Trigonal TiZrPtS6 from first principles

TiZrPtS6 was built from HfZrPtS6 (P3m1; itself made from HfS2 by substitution) by replacing Hf by Ti.

Structure relaxed by rVV10 in our DFT code. Also run on that structure: the hybrid HSEsol (VASP). Relaxed separately: the hybrid HSE06+D3(BJ) (our DFT code) and r2SCAN+D3(BJ) (our DFT code).

Computing times, on virtual CPUs of a shared AMD EPYC server
Method | k-points | One run
rVV10 (our DFT code) | 11×11×2 | 43 s on 1 CPU
r2SCAN+D3(BJ) (our DFT code) | 11×11×2 | 35 s on 1 CPU
HSEsol (VASP) | 6×6×1 | not given
HSE06+D3(BJ) (our DFT code) | 10×10×2 | 61 s on 4 CPUs
One run is the wall time to compute the 9-atom cell from scratch, at fixed geometry with those k-points, plus any analysis of its bands, orbitals and charges, which differs between methods.

Spin-orbit coupling is left out of the properties listed below, though the crystal holds Pt. The formation energy's elemental references include the S8 molecule. HSE06+D3(BJ) (our DFT code): In tests on layered crystals, this functional made a layer's own lattice about 1% too small, and put the layers about 3% too close. HSEsol is HSE06's screened hybrid on PBEsol in place of PBE. The geometry comes from the rVV10 functional, which tends to make lattice constants too large, by up to about 3%.

The crystal is trigonal (P3m1). Its primitive cell in fractional coordinates:
a, b, c = 3.592, 3.592, 16.696 Å; α, β, γ = 90°, 90°, 120°
S 0.6667 0.3333 0.2442
S 0.3333 0.6667 0.0793
S 0.6667 0.3333 0.5798
S 0.3333 0.6667 0.4072
S 0.6667 0.3333 0.9285
S 0.3333 0.6667 0.7609
Zr 0 0 0.6703
Ti 0 0 0.3258
Pt 0 0 0.004

Zr has 6 S at 2.57 Å; Ti has 6 S at 2.48 Å; Pt has 6 S at 2.43 Å.

At 0 K, rVV10 finds no imaginary vibration at the zone centre.

Property | rVV10 | HSE06+D3(BJ) | r2SCAN+D3(BJ) | HSEsol
Band gap (eV) | 0.17 | 0.60 | 0.42 | 0.76
Formation energy (eV/atom) | −1.187 | −1.306 | −1.310 | n/a
Volume per atom (Å³) | 20.73 | 18.98 | 20.21 | n/a
Bulk modulus (GPa) | 44 | 53 | 44 | n/a
Harmonic-mean electron mass (m_e) | n/a | 0.651 | 0.915 | n/a
Harmonic-mean hole mass (m_e) | n/a | 0.63 | 1.30 | n/a
Shear modulus (GPa) | 28 | 39 | 31 | n/a

MN12-L in the program VASP has no result, as it failed a test of convergence.